Relaxed structures: Ca6YSe8

One point defect at a time was put into Ca6YSe8: Se vacancy (6-fold site); Se vacancy (5-fold site); H interstitial. The perfect cell has 30 atoms. Its lattice was held, and the atoms relaxed.

Ca6YSe8 (Fm-3m), relaxed in r2SCAN:
{"group": "Fm-3m", "cell": {"a": 11.83}, "sites": [["Ca", "24d", 0, 0.25, 0.25], ["Se", "8c", 0.25, 0.25, 0.25], ["Se", "24e", 0, 0, 0.2419], ["Y", "4a", 0, 0, 0]]}

Ca6YSe8 (Fm-3m), relaxed in PBEsol:
{"group": "Fm-3m", "cell": {"a": 11.687}, "sites": [["Ca", "24d", 0, 0.25, 0.25], ["Se", "8c", 0.25, 0.25, 0.25], ["Se", "24e", 0, 0, 0.243], ["Y", "4a", 0, 0, 0]]}

Ca6YSe8 (Fm-3m), relaxed in r2SCAN+D3(BJ)-ATM:
{"group": "Fm-3m", "cell": {"a": 11.763}, "sites": [["Ca", "24d", 0, 0.25, 0.25], ["Se", "8c", 0.25, 0.25, 0.25], ["Se", "24e", 0, 0, 0.2429], ["Y", "4a", 0, 0, 0]]}

A neutral Se vacancy (6-fold site) in Ca6YSe8 (Fm-3m), 30-atom cell, relaxed in r2SCAN:
{"group": "P-4m2", "cell": {"a": 8.365, "c": 11.83}, "sites": [["Ca", "2e", 0, 0, 0.2337], ["Ca", "2f", 0.5, 0.5, 0.247], ["Ca", "4h", 0.2509, 0.2509, 0], ["Ca", "4i", 0.264, 0.264, 0.5], ["Se", "1a", 0, 0, 0], ["Se", "1b", 0.5, 0.5, 0], ["Se", "1c", 0.5, 0.5, 0.5], ["Se", "2g", 0, 0.5, 0.0103], ["Se", "2g", 0, 0.5, 0.496], ["Se", "8l", 0.2396, 0.2532, 0.2559], ["Y", "2g", 0, 0.5, 0.2513]]}

A neutral Se vacancy (6-fold site) in Ca6YSe8 (Fm-3m), 30-atom cell, relaxed in PBEsol:
{"group": "P-4m2", "cell": {"a": 8.264, "c": 11.687}, "sites": [["Ca", "2e", 0, 0, 0.2347], ["Ca", "2f", 0.5, 0.5, 0.2472], ["Ca", "4h", 0.2509, 0.2509, 0], ["Ca", "4i", 0.263, 0.263, 0.5], ["Se", "1a", 0, 0, 0], ["Se", "1b", 0.5, 0.5, 0], ["Se", "1c", 0.5, 0.5, 0.5], ["Se", "2g", 0, 0.5, 0.0091], ["Se", "2g", 0, 0.5, 0.4971], ["Se", "8l", 0.2409, 0.2522, 0.2556], ["Y", "2g", 0, 0.5, 0.2511]]}

A neutral Se vacancy (6-fold site) in Ca6YSe8 (Fm-3m), 30-atom cell, relaxed in r2SCAN+D3(BJ)-ATM:
{"group": "P-4m2", "cell": {"a": 8.318, "c": 11.763}, "sites": [["Ca", "2e", 0, 0, 0.2343], ["Ca", "2f", 0.5, 0.5, 0.2472], ["Ca", "4h", 0.2509, 0.2509, 0], ["Ca", "4i", 0.2634, 0.2634, 0.5], ["Se", "1a", 0, 0, 0], ["Se", "1b", 0.5, 0.5, 0], ["Se", "1c", 0.5, 0.5, 0.5], ["Se", "2g", 0, 0.5, 0.0092], ["Se", "2g", 0, 0.5, 0.4968], ["Se", "8l", 0.2406, 0.2523, 0.2557], ["Y", "2g", 0, 0.5, 0.251]]}

A neutral Se vacancy (5-fold site) in Ca6YSe8 (Fm-3m), 30-atom cell, relaxed in r2SCAN:
{"group": "P4mm", "cell": {"a": 8.365, "c": 11.83}, "sites": [["Ca", "2c", 0, 0.5, 0.4976], ["Ca", "2c", 0, 0.5, 0.9988], ["Ca", "4d", 0.252, 0.252, 0.2516], ["Ca", "4d", 0.2651, 0.2651, 0.7483], ["Se", "1a", 0, 0, 0.2562], ["Se", "1b", 0.5, 0.5, 0.2554], ["Se", "1b", 0.5, 0.5, 0.743], ["Se", "2c", 0, 0.5, 0.2477], ["Se", "2c", 0, 0.5, 0.7483], ["Se", "4d", 0.2351, 0.2351, 0.9918], ["Se", "4d", 0.2569, 0.2569, 0.5034], ["Y", "1a", 0, 0, 0.0284], ["Y", "1b", 0.5, 0.5, 0.4949]]}

A neutral Se vacancy (5-fold site) in Ca6YSe8 (Fm-3m), 30-atom cell, relaxed in PBEsol:
{"group": "P4mm", "cell": {"a": 8.264, "c": 11.687}, "sites": [["Ca", "2c", 0, 0.5, 0.4976], ["Ca", "2c", 0, 0.5, 0.9989], ["Ca", "4d", 0.252, 0.252, 0.2513], ["Ca", "4d", 0.2641, 0.2641, 0.748], ["Se", "1a", 0, 0, 0.2582], ["Se", "1b", 0.5, 0.5, 0.254], ["Se", "1b", 0.5, 0.5, 0.7435], ["Se", "2c", 0, 0.5, 0.2478], ["Se", "2c", 0, 0.5, 0.7483], ["Se", "4d", 0.2362, 0.2362, 0.9922], ["Se", "4d", 0.2559, 0.2559, 0.5031], ["Y", "1a", 0, 0, 0.0288], ["Y", "1b", 0.5, 0.5, 0.4947]]}

A neutral Se vacancy (5-fold site) in Ca6YSe8 (Fm-3m), 30-atom cell, relaxed in r2SCAN+D3(BJ)-ATM:
{"group": "P4mm", "cell": {"a": 8.318, "c": 11.763}, "sites": [["Ca", "2c", 0, 0.5, 0.4975], ["Ca", "2c", 0, 0.5, 0.9989], ["Ca", "4d", 0.252, 0.252, 0.2513], ["Ca", "4d", 0.2644, 0.2644, 0.7482], ["Se", "1a", 0, 0, 0.2572], ["Se", "1b", 0.5, 0.5, 0.2543], ["Se", "1b", 0.5, 0.5, 0.7439], ["Se", "2c", 0, 0.5, 0.2477], ["Se", "2c", 0, 0.5, 0.7483], ["Se", "4d", 0.2361, 0.2361, 0.9921], ["Se", "4d", 0.2559, 0.2559, 0.5032], ["Y", "1a", 0, 0, 0.0284], ["Y", "1b", 0.5, 0.5, 0.4949]]}

A neutral H interstitial in Ca6YSe8 (Fm-3m), 30-atom cell, relaxed in r2SCAN:
31
Lattice="0 -5.9151 -5.9151 0 -5.9151 5.9151 -11.8301 0 0" pbc="T T T"
H -5.641 -5.921 -4.538
Se -5.945 -5.921 -3.099
Se -0.007 -5.921 -3.077
Ca -8.971 -5.921 -3.006
Ca -2.871 -5.921 -2.953
Se -8.713 -5.921 -0.074
Se -0.001 -8.971 -0.03
Ca -8.874 -8.876 -0.037
Ca -2.954 -8.875 -0.019
Se -5.912 -8.751 -0.027
Se -3.071 -5.921 -0.024
Se -5.912 -3.092 -0.027
Ca -8.874 -2.967 -0.037
Ca -2.954 -2.967 -0.019
Se -0.001 -2.871 -0.03
Se -2.879 -0.006 0
Y -5.89 -5.921 0.166
Se -8.871 -8.88 2.921
Se -2.972 -8.885 2.939
Ca -0.005 -8.871 2.927
Ca -8.908 -5.921 2.921
Se -5.919 -5.921 2.915
Se -8.871 -2.963 2.921
Se -2.972 -2.957 2.939
Ca -0.005 -2.972 2.927
Ca -5.922 -8.808 2.956
Ca -2.935 -5.921 2.953
Se -0.008 -5.921 3.019
Ca -5.922 -3.035 2.956
Se -8.973 -5.921 5.881
Y -0.006 -5.921 5.882

A neutral H interstitial in Ca6YSe8 (Fm-3m), 30-atom cell, relaxed in PBEsol:
31
Lattice="0 -5.8438 -5.8438 0 -5.8438 5.8438 -11.6875 0 0" pbc="T T T"
Se -2.919 -5.85 -5.799
H -5.115 -5.85 -4.336
Ca -8.864 -5.85 -3.026
Se -5.88 -5.85 -3.028
Se -0.009 -5.85 -3.031
Ca -2.831 -5.85 -2.867
Se -2.953 -2.937 -2.924
Ca -8.779 -8.769 -0.06
Se -8.609 -5.85 -0.127
Ca -8.779 -2.931 -0.06
Se -0.02 -8.854 -0.032
Ca -2.936 -8.767 -0.002
Se -5.852 -8.668 -0.027
Se -2.997 -5.85 0.012
Se -5.852 -3.032 -0.027
Ca -2.936 -2.933 -0.002
Se -0.02 -2.846 -0.032
Y -5.802 -5.85 0.098
Ca -8.82 -5.85 2.845
Se -8.782 -8.772 2.862
Ca -0.022 -8.763 2.89
Ca -5.868 -8.701 2.913
Se -5.872 -5.85 2.853
Ca -2.942 -5.85 2.942
Ca -5.868 -2.999 2.913
Se -8.782 -2.928 2.862
Se -2.953 -2.919 2.92
Ca -0.022 -2.937 2.89
Se -0.042 -5.85 2.973
Se -8.886 -5.85 5.769
Y -0.036 -5.85 5.812

A neutral H interstitial in Ca6YSe8 (Fm-3m), 30-atom cell, relaxed in r2SCAN+D3(BJ)-ATM:
31
Lattice="0 -5.8815 -5.8815 0 -5.8815 5.8815 -11.7631 0 0" pbc="T T T"
H -5.604 -5.888 -4.52
Se -5.912 -5.888 -3.082
Ca -8.918 -5.888 -2.988
Se -0.007 -5.888 -3.048
Ca -2.859 -5.888 -2.936
Se -8.674 -5.888 -0.072
Se -0.001 -8.909 -0.03
Ca -8.824 -8.826 -0.036
Ca -2.937 -8.825 -0.019
Se -5.879 -8.714 -0.026
Se -3.041 -5.888 -0.023
Se -5.879 -3.062 -0.026
Ca -2.937 -2.95 -0.019
Ca -8.824 -2.95 -0.036
Se -0.001 -2.866 -0.03
Se -2.874 -0.006 -0.001
Y -5.857 -5.888 0.158
Se -8.82 -8.83 2.905
Ca -5.888 -8.759 2.94
Se -2.956 -8.835 2.922
Ca -0.005 -8.821 2.91
Ca -8.856 -5.888 2.904
Se -5.885 -5.888 2.906
Ca -2.921 -5.888 2.936
Ca -5.888 -3.016 2.94
Ca -0.005 -2.955 2.91
Se -8.82 -2.946 2.905
Se -2.956 -2.94 2.922
Se -0.008 -5.888 2.99
Se -8.911 -5.888 5.848
Y -0.006 -5.888 5.849
